Relaxed structures: Ti4Co7Ge6

In Ti4Co7Ge6, one Co atom in 14 (6-fold site) was replaced by Li, Si or Sb. All runs used one cell of 34 atoms, in which the atoms and the lattice relaxed.

Li substituting for Co (6-fold site) in Ti4Co7Ge6 (Im-3m), 1 in 14, relaxed in r2SCAN (VASP):
{"group": "Pm-3m", "cell": {"a": 7.629}, "sites": [["Co", "1b", 0.5, 0.5, 0.5], ["Co", "12h", 0, 0.2506, 0.5], ["Ge", "6e", 0, 0, 0.321], ["Ge", "6f", 0.1864, 0.5, 0.5], ["Li", "1a", 0, 0, 0], ["Ti", "8g", 0.248, 0.248, 0.248]]}

Li substituting for Co (6-fold site) in Ti4Co7Ge6 (Im-3m), 1 in 14, relaxed in PBEsol (VASP):
{"group": "Pm-3m", "cell": {"a": 7.592}, "sites": [["Co", "1b", 0.5, 0.5, 0.5], ["Co", "12h", 0, 0.2506, 0.5], ["Ge", "6e", 0, 0, 0.319], ["Ge", "6f", 0.1876, 0.5, 0.5], ["Li", "1a", 0, 0, 0], ["Ti", "8g", 0.2482, 0.2482, 0.2482]]}

Si substituting for Co (6-fold site) in Ti4Co7Ge6 (Im-3m), 1 in 14, relaxed in r2SCAN (VASP):
{"group": "Pm-3m", "cell": {"a": 7.649}, "sites": [["Co", "1b", 0.5, 0.5, 0.5], ["Co", "12h", 0, 0.2514, 0.5], ["Ge", "6e", 0, 0, 0.3234], ["Ge", "6f", 0.1854, 0.5, 0.5], ["Si", "1a", 0, 0, 0], ["Ti", "8g", 0.252, 0.252, 0.252]]}

Si substituting for Co (6-fold site) in Ti4Co7Ge6 (Im-3m), 1 in 14, relaxed in PBEsol (VASP):
{"group": "Pm-3m", "cell": {"a": 7.617}, "sites": [["Co", "1b", 0.5, 0.5, 0.5], ["Co", "12h", 0, 0.2517, 0.5], ["Ge", "6e", 0, 0, 0.3227], ["Ge", "6f", 0.1868, 0.5, 0.5], ["Si", "1a", 0, 0, 0], ["Ti", "8g", 0.2516, 0.2516, 0.2516]]}

Sb substituting for Co (6-fold site) in Ti4Co7Ge6 (Im-3m), 1 in 14, spin-polarized, relaxed in r2SCAN (VASP):
{"group": "Pm-3m", "cell": {"a": 7.791}, "sites": [["Co", "1b", 0.5, 0.5, 0.5], ["Co", "12h", 0, 0.257, 0.5], ["Ge", "6e", 0, 0, 0.3355], ["Ge", "6f", 0.1931, 0.5, 0.5], ["Sb", "1a", 0, 0, 0], ["Ti", "8g", 0.2574, 0.2574, 0.2574]]}

Sb substituting for Co (6-fold site) in Ti4Co7Ge6 (Im-3m), 1 in 14, spin-polarized, relaxed in PBEsol (VASP):
{"group": "Pm-3m", "cell": {"a": 7.699}, "sites": [["Co", "1b", 0.5, 0.5, 0.5], ["Co", "12h", 0, 0.2552, 0.5], ["Ge", "6e", 0, 0, 0.336], ["Ge", "6f", 0.1869, 0.5, 0.5], ["Sb", "1a", 0, 0, 0], ["Ti", "8g", 0.2555, 0.2555, 0.2555]]}
